Relaxed structures: Pb2Si2CGe3

In Pb2Si2CGe3, every Pb atom was replaced by Nb or Ta. Each began in the structure of Pb2Si2CGe3, and the atoms and the lattice relaxed within its symmetry.

Pb2Si2CGe3 (Cmm2), relaxed in PBE (CP2K):
{"group": "Cmm2", "cell": {"a": 8.176, "b": 16.12, "c": 5.759}, "sites": [["C", "2a", 0, 0, 0.6697], ["C", "2b", 0, 0.5, 0.7474], ["Ge", "4e", 0, 0.2375, 0.7798], ["Ge", "8f", 0.2265, 0.1273, 0.2548], ["Pb", "4d", 0.2417, 0, 0.942], ["Pb", "4e", 0, 0.3818, 0.514], ["Si", "4c", 0.25, 0.25, 0.0226], ["Si", "4e", 0, 0.1061, 0.5236]]}

Nb2Si2CGe3 (Cmm2), unstable to distortion according to a learned potential, relaxed in PBE (CP2K):
{"group": "Cmm2", "cell": {"a": 7.634, "b": 14.988, "c": 4.792}, "sites": [["C", "2a", 0, 0, 0.7754], ["C", "2b", 0, 0.5, 0.5247], ["Ge", "4e", 0, 0.2971, 0.7756], ["Ge", "8f", 0.1638, 0.0963, 0.2865], ["Nb", "4d", 0.2237, 0.5, 0.7942], ["Nb", "4e", 0, 0.3855, 0.2909], ["Si", "4c", 0.25, 0.25, 0.121], ["Si", "4e", 0, 0.1236, 0.7953]]}

Ta2Si2CGe3 (Cmm2), unstable to distortion according to a learned potential, relaxed in PBE (CP2K):
{"group": "Cmm2", "cell": {"a": 8.555, "b": 16.385, "c": 3.8}, "sites": [["C", "2a", 0, 0, 0.6635], ["C", "2b", 0, 0.5, 0.6582], ["Ge", "4e", 0, 0.2166, 0.9021], ["Ge", "8f", 0.2299, 0.3803, 0.1195], ["Si", "4c", 0.25, 0.25, 0.5024], ["Si", "4e", 0, 0.1039, 0.474], ["Ta", "4d", 0.249, 0.5, 0.6075], ["Ta", "4e", 0, 0.3717, 0.6141]]}

Ta2Si2CGe3 (Cmm2), held on the lattice of Pb2Si2CGe3, relaxed in LDA (VASP):
{"group": "Cmm2", "cell": {"a": 7.961, "b": 15.74, "c": 5.614}, "sites": [["C", "2a", 0, 0, 0.6999], ["C", "2b", 0, 0.5, 0.7432], ["Ge", "4e", 0, 0.2355, 0.7856], ["Ge", "8f", 0.2321, 0.3964, 0.2435], ["Si", "4c", 0.25, 0.25, 0.0474], ["Si", "4e", 0, 0.1052, 0.5219], ["Ta", "4d", 0.2445, 0, 0.8541], ["Ta", "4e", 0, 0.3852, 0.5824]]}

Ta2Si2CGe3 (Cmm2), held on the lattice of Pb2Si2CGe3, relaxed in PBE (CP2K):
{"group": "Cmm2", "cell": {"a": 8.176, "b": 16.119, "c": 5.759}, "sites": [["C", "2a", 0, 0, 0.7074], ["C", "2b", 0, 0.5, 0.7385], ["Ge", "4e", 0, 0.2373, 0.7882], ["Ge", "8f", 0.2307, 0.3965, 0.2415], ["Si", "4c", 0.25, 0.25, 0.0482], ["Si", "4e", 0, 0.1043, 0.5282], ["Ta", "4d", 0.2452, 0, 0.8464], ["Ta", "4e", 0, 0.3868, 0.5831]]}
